Ta7Mn3B8 (P6/mmm)

The starting structure is that of Ta7Fe3B8 (P6/mmm), with Fe replaced by Mn.

Method
VASP relaxed the atoms and the lattice in PBE, with PBE PAW potentials (B, Mn_pv, Ta_pv), a 520 eV cutoff, Gaussian smearing of 0.1 eV and 4×4×8 k-points along the computed cell's own vectors. The spins are collinear and spin–orbit coupling is left out, so no moment has an orbital part. An atom's moment is the part within a sphere round it, so the atoms' moments needn't add up to the cell's. In a test, such moments on V to Ni lay typically 0.2 to 0.4 μB from measured ordered moments. In a test, a search of spin orders like the one below ended with antiparallel spins for three in four known antiferromagnets, and with parallel ones for seven in eight ferromagnets.

Computing times, on virtual CPUs of a shared server
Method | k-points | Work | Runs | Total CPU time
PBE (VASP) | 4×4×8 | 1 cell of 18 atoms, relaxed | 3 | 62 min
A total includes any relaxation, mostly from another method's geometry, and further runs for band edges, spin states, other properties or references, whose cells and meshes can differ.

The PBE formation energy is against the pure elements, each relaxed by the same method, and has no fitted corrections. In a test on known compounds, such values lay typically 0.05 eV per atom from measured enthalpies, and over 0.18 in one case of ten. It doesn't show whether the crystal is stable against other compounds.

Structure
The crystal is hexagonal, P6/mmm (No. 191), with a = 8.285 Å, c = 3.315 Å. These and the sites are of the conventional cell, and the computed one has 18 atoms.

Element | Site | Position | Spin moment in PBE (μB)
B | 2d | 1/3, 2/3, 1/2 | −0.01
B | 6k | 0, 0.2209, 1/2 | 0.00
Mn | 3g | 0, 1/2, 1/2 | 0.94
Ta | 1a | 0, 0, 0 | 0.01
Ta | 6l | 0.2129, 0.4258, 0 | −0.03

Results
Net spin moment of the 18-atom cell: PBE gives 2.57 μB
Formation energy: PBE gives −0.710 eV/atom
Volume: PBE gives 10.95 Å³ per atom

In PBE the state given has parallel spins, and no gap or one of under 0.1 eV. Its spins started with sizes of 4 μB on Mn. The crystal was first relaxed from a start with parallel spins, and one other pattern of signs was then tried at that geometry. The first state is the one given. The other had antiparallel spins that don't cancel, with a net moment of 0.96 μB for this cell, and lay 7 meV per atom of Mn above it. So small a difference leaves the true order open. The relaxation kept the symmetry of the atoms and their starting spins. Any distortions of under 0.02 Å were then averaged out.